Computed properties of Cs3NaF4 (Pm-3m)

This crystal was derived from CsF (Fm-3m) by replacing 25% of the Cs by Na in an ordered pattern.

The geometry is from PBEsol (VASP, 520 eV cutoff) under symmetry constraints. Single-point runs followed with the hybrid PBE0@PBE (GPAW) and mBJ (VASP).

Computing times, on virtual CPUs of a shared server
Method | k-points | One run
PBEsol (VASP) | 4×4×4 | not given
mBJ (VASP) | 4×4×4 | not given
PBE0@PBE (GPAW) | 3×3×3 | 89 s on 2 CPUs
One run is the wall time to compute the 8-atom cell from scratch, at fixed geometry with those k-points, plus any analysis of its bands, orbitals and charges, which differs between methods.

A machine-learned potential finds that this structure, once disturbed, distorts and gains at least 71 meV per atom.

The crystal is cubic (Pm-3m). Its primitive cell in JSON:
{"lattice_angstrom": [[0.0, -5.7925, 0.0], [-5.7925, 0.0, 0.0], [0.0, 0.0, -5.7925]], "species": ["F", "F", "F", "F", "Na", "Cs", "Cs", "Cs"], "fractional": [[0.5, 0.5, 0.5], [0.5, 0.0, 0.0], [0.0, 0.5, 0.0], [0.0, 0.0, 0.5], [0.0, 0.0, 0.0], [0.0, 0.5, 0.5], [0.5, 0.0, 0.5], [0.5, 0.5, 0.0]]}

Cs has 6 F at 2.90 Å; Na has 6 F at 2.90 Å.

At 0 K, PBEsol finds it unstable, with imaginary vibration at the zone centre (down to 162i cm⁻¹).

Property | Method and value
Band gap (eV) | PBEsol gives 4.39, PBE0@PBE gives 7.15, mBJ gives 8.12
Formation energy (eV/atom) | PBEsol gives −2.556
Volume per atom (Å³) | PBEsol gives 24.29
Bulk modulus (GPa) | PBEsol gives 28
Harmonic-mean electron mass (m_e) | PBEsol gives 0.500
Mean electronic permittivity | PBEsol gives 2.31

In PBEsol the gap is direct in this ordered cell; the valence edge is mainly F p; the conduction edge is mainly Na s and Cs s.